NiAuSn (F-43m)

NiAuSn was built from AgAuSn (F-43m) by replacing Ag by Ni.

The geometry is from r2SCAN (VASP, 450 eV cutoff) under symmetry constraints. Single-point runs followed with RPA@r2SCAN (VASP). Values from PBEsol (GPAW) follow a separate relaxation.

Computing times, on virtual CPUs of a shared Intel Xeon server
Method | k-points | One run
r2SCAN (VASP) | 11×11×11 | not given
PBEsol (GPAW) | 11×11×11 | 45 s on 2 CPUs
RPA@r2SCAN (VASP) | n/a | not given
PBEsol+DMFT (w2dynamics) | 18×18×18 | not given
One run is the wall time to compute the 3-atom cell from scratch, at fixed geometry with those k-points, plus any analysis of its bands, orbitals and charges, which differs between methods. The RPA's time for a cell covers about twenty starts of its program, on the primitive cell and several k-meshes, which count as one run. DMFT's k-points and times are for primitive cells, which can have fewer atoms, and one run covers its bands and all the iterations of its loop.

A machine-learned potential finds that this structure, once disturbed, distorts and gains at least 130 meV per atom. The properties listed below are for a state with no moment on Ni. The RPA's numerical error is about 5 meV per atom in a crystal with a clear gap and 15 in one without, or at times three times that, so it doesn't resolve smaller differences. Its formation energies count from magnetic elements whose own energies can be 0.1 to 0.2 eV per atom off. Optical values are for the mean permittivity over polarisations, from direct transitions, broadened by 0.1 eV or more, and lack excitons, local fields and phonons. They have a k-mesh of their own (24×24×24), which can leave them a few per cent off. Free electrons have Gaussian fillings of 0.2 eV here, and an assumed damping of 0.1 eV. In tests on known metals, the reflectance of orange or red light was typically 5 points off, but up to 30 in coloured ones such as copper and gold.

The crystal is cubic (F-43m). Its primitive cell in JSON:
{"lattice_angstrom": [[0.0, 3.0671, 3.0671], [3.0671, 0.0, 3.0671], [3.0671, 3.0671, 0.0]], "species": ["Ni", "Sn", "Au"], "fractional": [[0.0, 0.0, 0.0], [0.5, 0.5, 0.5], [0.75, 0.75, 0.75]]}

At 0 K, the machine-learned potential SevenNet-0 finds it unstable against strain. In r2SCAN it is unstable against its elements.

Formation energy (eV/atom): r2SCAN gives 0.126, PBEsol gives 0.085, RPA@r2SCAN gives 0.091
Volume per atom (Å³): r2SCAN gives 19.23, PBEsol gives 18.94
Reflectance at 589 nm (%): r2SCAN gives 46.2, PBEsol gives 46.5
Refractive index at 589 nm: r2SCAN gives 3.03, PBEsol gives 3.21

It has no band gap in r2SCAN, and the states at the Fermi level are mainly Ni d. Dynamical mean-field theory (PBEsol+DMFT in w2dynamics; U = 8.5 eV and J = 0.93 eV on Ni d) describes the paramagnet at 600 K. Such results depend on U and J. The paramagnet is a Fermi liquid. It has a mass enhancement of 1.9 and no large unscreened d moment.